Relaxed structures: In5PAs4

Films of In5PAs4 with (11-20) faces were cut to different thicknesses. Each has the bulk's composition, and bare surfaces. Indices refer to the conventional cell of the ordered crystal (R3m). On the cubic axes of the simpler crystal in which P and As aren't told apart, (11-20) is of the type {110}. The in-plane lattice was held at the bulk's, and all atoms relaxed.

The (11-20) surface of In5PAs4 (R3m), 4.3 Å film, relaxed in PBE (VASP):
20
Lattice="17.9057 0 0 -1.0541 7.4508 0 0 0 15.1722" pbc="T T F"
As 14.363 0.526 6.195
As 7.011 2.13 6.204
As -0.378 3.539 6.191
As 2.783 6.563 6.19
P 10.171 5.049 6.383
In 1.954 4.264 7.248
In 5.118 7.279 7.242
In 16.693 1.247 7.256
In 9.345 2.805 7.275
In 12.458 5.713 7.296
In 2.481 0.539 7.924
In 12.985 1.988 7.876
In 5.645 3.554 7.93
In 16.166 4.972 7.916
In 8.818 6.531 7.897
P 10.698 1.324 8.79
As 3.31 2.838 8.982
As 13.836 4.251 8.977
As 6.484 5.855 8.968
As -0.905 7.265 8.981

The (11-20) surface of In5PAs4 (R3m), 6.5 Å film, relaxed in PBE (VASP):
30
Lattice="17.9057 0 0 -1.0541 7.4508 0 0 0 17.3444" pbc="T T F"
As 14.136 0.761 6.23
As 6.883 2.286 6.228
As 17.345 3.745 6.225
As 2.614 6.745 6.224
P 10.001 5.202 6.371
In 16.662 1.263 6.867
In 9.389 2.784 6.93
In 1.963 4.254 6.863
In 12.435 5.73 6.886
In 5.138 7.256 6.86
In 2.832 0.159 8.672
P 10.673 1.334 8.672
In 13.278 1.637 8.672
As 3.334 2.823 8.672
In 6.028 3.154 8.672
As 13.821 4.29 8.672
In 16.513 4.615 8.672
As 6.495 5.822 8.672
In 9.175 6.179 8.672
As -0.919 7.283 8.672
In 9.389 2.784 10.414
In 16.662 1.263 10.477
In 1.963 4.254 10.481
In 12.435 5.73 10.459
In 5.138 7.256 10.485
P 10.001 5.202 10.974
As 14.136 0.761 11.115
As 6.883 2.286 11.117
As 17.345 3.745 11.119
As 2.614 6.745 11.12

The (11-20) surface of In5PAs4 (R3m), 8.7 Å film, relaxed in PBE (VASP):
40
Lattice="17.9057 0 0 -1.0541 7.4508 0 0 0 19.5165" pbc="T T F"
As 14.146 0.74 6.186
As 6.897 2.276 6.192
As 17.34 3.739 6.182
As 2.639 6.734 6.178
P 10 5.194 6.399
In 16.618 1.31 6.984
In 1.906 4.309 6.979
In 12.4 5.773 7.024
In 5.107 7.304 6.989
In 9.337 2.819 7.087
In 2.747 0.262 8.493
In 13.204 1.726 8.504
In 5.917 3.259 8.493
In 16.42 4.713 8.509
In 9.108 6.254 8.579
As 3.265 2.887 8.747
As -0.962 7.338 8.739
P 10.637 1.378 8.755
As 13.768 4.338 8.764
As 6.45 5.879 8.765
As 14.295 0.613 10.752
As 6.977 2.154 10.752
As -0.435 3.613 10.777
P 10.11 5.104 10.762
As 2.738 6.612 10.77
In 9.635 2.529 10.937
In 16.947 0.987 11.007
In 2.22 3.988 11.024
In 12.676 5.451 11.013
In 5.39 6.985 11.024
In 8.81 6.544 12.429
In 2.433 0.583 12.537
In 12.927 2.048 12.492
In 5.634 3.579 12.528
In 16.091 5.036 12.532
P 10.527 1.469 13.118
As 17.867 0.013 13.334
As 3.166 3.008 13.339
As 13.619 4.466 13.33
As 6.37 6.002 13.325
